Relaxed structures: TiTaC

One point defect at a time was put into TiTaC: C vacancy (next to 2 Ta and 4 Ti); Ta vacancy; Ta interstitial. The perfect cell has 24 atoms. Its lattice was held, and the atoms relaxed.

A neutral C vacancy (next to 2 Ta and 4 Ti) in TiTaC (Imma), 24-atom cell, relaxed in PBEsol:
{"group": "P2/m", "cell": {"a": 6.165, "b": 6.197, "c": 8.283, "beta": 90.0}, "sites": [["C", "1a", 0, 0, 0], ["C", "1d", 0.5, 0, 0], ["C", "1f", 0, 0.5, 0.5], ["C", "4o", 0.2552, 0.2509, 0.252], ["Ta", "2m", 0.0127, 0, 0.2551], ["Ta", "2m", 0.496, 0, 0.2587], ["Ta", "2n", 0.0121, 0.5, 0.2485], ["Ta", "2n", 0.4958, 0.5, 0.7528], ["Ti", "4o", 0.2452, 0.2587, 0.509], ["Ti", "4o", 0.2528, 0.238, 0.9986]]}

A neutral Ta vacancy in TiTaC (Imma), 24-atom cell, relaxed in PBEsol:
23
Lattice="-6.1645 0 0 0 -6.1967 0 0 0 8.2827" pbc="T T T"
Ta -1.499 -4.648 0.036
Ta -4.678 -4.648 0.062
Ti -6.157 -3.009 2.09
Ti -3.089 -3.031 2.093
C -4.613 -1.549 2.094
C -1.54 -1.549 2.06
Ti -6.157 -0.09 2.09
Ti -3.089 -0.067 2.093
Ta -1.706 -4.648 4.124
C -3.103 -3.077 4.154
Ta -4.534 -1.549 4.191
Ta -1.512 -1.549 4.157
C -3.103 -0.021 4.154
Ti -6.128 -6.075 6.158
Ti -3.107 -6.083 6.214
C -4.633 -4.648 6.22
C -1.53 -4.648 6.201
Ti -6.128 -3.22 6.158
Ti -3.107 -3.212 6.214
Ta -4.653 -1.549 8.249
Ta -1.5 -1.549 8.234
C -6.159 -3.09 8.265
C -6.159 -0.008 8.265

A neutral Ta interstitial in TiTaC (Imma), 24-atom cell, relaxed in PBEsol:
25
Lattice="-6.1645 0 0 0 -6.1967 0 0 0 8.2827" pbc="T T T"
C 0 -0.097 0.006
Ta -4.608 -4.812 0.183
Ta -1.557 -4.812 0.183
C 0 -3.283 0.275
Ti -3.082 -3.039 2.012
C -4.608 -1.544 1.958
C -1.556 -1.544 1.958
Ti -3.082 -0.044 1.958
Ti 0 -0.067 2.087
Ti 0 -2.979 2.228
Ta -4.468 -1.393 3.973
Ta -1.697 -1.393 3.973
C -3.082 -6.019 4.073
C -3.082 -3.018 4.139
Ta -4.602 -4.543 4.169
Ta -1.562 -4.543 4.169
Ta 0 -2.084 5.595
Ti 0 -6.062 6.224
Ti -3.082 -0.059 6.2
C -4.457 -4.806 6.309
C -1.708 -4.806 6.309
Ti -3.082 -3.223 6.27
Ti 0 -3.805 6.642
Ta -4.697 -1.683 8.198
Ta -1.468 -1.683 8.198
